Relaxed structures: CdSnP2

Shear strain was applied to CdSnP2 between [001] and [100]. The strain is the decrease of the right angle between them, in hundredths of a radian. Only the atoms relaxed in the strained cells.

CdSnP2 (I-42d), +2.25% shear strain between [001] and [100], relaxed in HSE06:
{"group": "C2", "cell": {"a": 12.899, "b": 5.933, "c": 5.934, "beta": 116.09}, "sites": [["Cd", "4c", 0.125, 0.1277, 0.3755], ["P", "2a", 0, 0.3821, 0], ["P", "2b", 0, 0.864, 0.5], ["P", "4c", 0.2494, 0.8731, 0.2403], ["Sn", "4c", 0.125, 0.6261, 0.8744]]}

CdSnP2 (I-42d), +2.25% shear strain between [001] and [100], relaxed in PBEsol:
{"group": "C2", "cell": {"a": 12.86, "b": 5.887, "c": 5.887, "beta": 115.95}, "sites": [["Cd", "4c", 0.125, 0.1279, 0.3755], ["P", "2a", 0, 0.3769, 0], ["P", "2b", 0, 0.8691, 0.5], ["P", "4c", 0.2494, 0.8729, 0.2456], ["Sn", "4c", 0.125, 0.6261, 0.8744]]}

CdSnP2 (I-42d), +2.25% shear strain between [001] and [100], relaxed in r2SCAN:
{"group": "C2", "cell": {"a": 12.911, "b": 5.933, "c": 5.933, "beta": 116.06}, "sites": [["Cd", "4c", 0.125, 0.1278, 0.3755], ["P", "2a", 0, 0.3807, 0], ["P", "2b", 0, 0.8654, 0.5], ["P", "4c", 0.2494, 0.873, 0.2418], ["Sn", "4c", 0.125, 0.6261, 0.8743]]}

CdSnP2 (I-42d), +4.5% shear strain between [001] and [100], relaxed in HSE06:
{"group": "C2", "cell": {"a": 12.781, "b": 5.933, "c": 5.935, "beta": 115.06}, "sites": [["Cd", "4c", 0.1249, 0.1305, 0.376], ["P", "2a", 0, 0.3803, 0], ["P", "2b", 0, 0.8619, 0.5], ["P", "4c", 0.2487, 0.8711, 0.2398], ["Sn", "4c", 0.1251, 0.6273, 0.8738]]}

CdSnP2 (I-42d), +4.5% shear strain between [001] and [100], relaxed in PBEsol:
{"group": "C2", "cell": {"a": 12.743, "b": 5.887, "c": 5.888, "beta": 114.91}, "sites": [["Cd", "4c", 0.1249, 0.1309, 0.3759], ["P", "2a", 0, 0.3749, 0], ["P", "2b", 0, 0.8669, 0.5], ["P", "4c", 0.2488, 0.8709, 0.2451], ["Sn", "4c", 0.1251, 0.6273, 0.8738]]}

CdSnP2 (I-42d), +4.5% shear strain between [001] and [100], relaxed in r2SCAN:
{"group": "C2", "cell": {"a": 12.793, "b": 5.933, "c": 5.935, "beta": 115.03}, "sites": [["Cd", "4c", 0.1249, 0.1307, 0.376], ["P", "2a", 0, 0.3788, 0], ["P", "2b", 0, 0.8633, 0.5], ["P", "4c", 0.2487, 0.871, 0.2413], ["Sn", "4c", 0.1251, 0.6272, 0.8737]]}

CdSnP2 (I-42d), +6.75% shear strain between [001] and [100], relaxed in HSE06:
{"group": "C2", "cell": {"a": 12.664, "b": 5.933, "c": 5.937, "beta": 114.02}, "sites": [["Cd", "4c", 0.1248, 0.1332, 0.3765], ["P", "2a", 0, 0.3784, 0], ["P", "2b", 0, 0.8598, 0.5], ["P", "4c", 0.2481, 0.8692, 0.2394], ["Sn", "4c", 0.1252, 0.6284, 0.8732]]}

CdSnP2 (I-42d), +6.75% shear strain between [001] and [100], relaxed in PBEsol:
{"group": "C2", "cell": {"a": 12.626, "b": 5.887, "c": 5.89, "beta": 113.87}, "sites": [["Cd", "4c", 0.1247, 0.1338, 0.3763], ["P", "2a", 0, 0.373, 0], ["P", "2b", 0, 0.8647, 0.5], ["P", "4c", 0.2481, 0.8689, 0.2447], ["Sn", "4c", 0.1252, 0.6284, 0.8732]]}

CdSnP2 (I-42d), +6.75% shear strain between [001] and [100], relaxed in r2SCAN:
{"group": "C2", "cell": {"a": 12.675, "b": 5.933, "c": 5.936, "beta": 113.99}, "sites": [["Cd", "4c", 0.1247, 0.1335, 0.3765], ["P", "2a", 0, 0.377, 0], ["P", "2b", 0, 0.8612, 0.5], ["P", "4c", 0.2481, 0.8691, 0.2409], ["Sn", "4c", 0.1252, 0.6284, 0.8731]]}
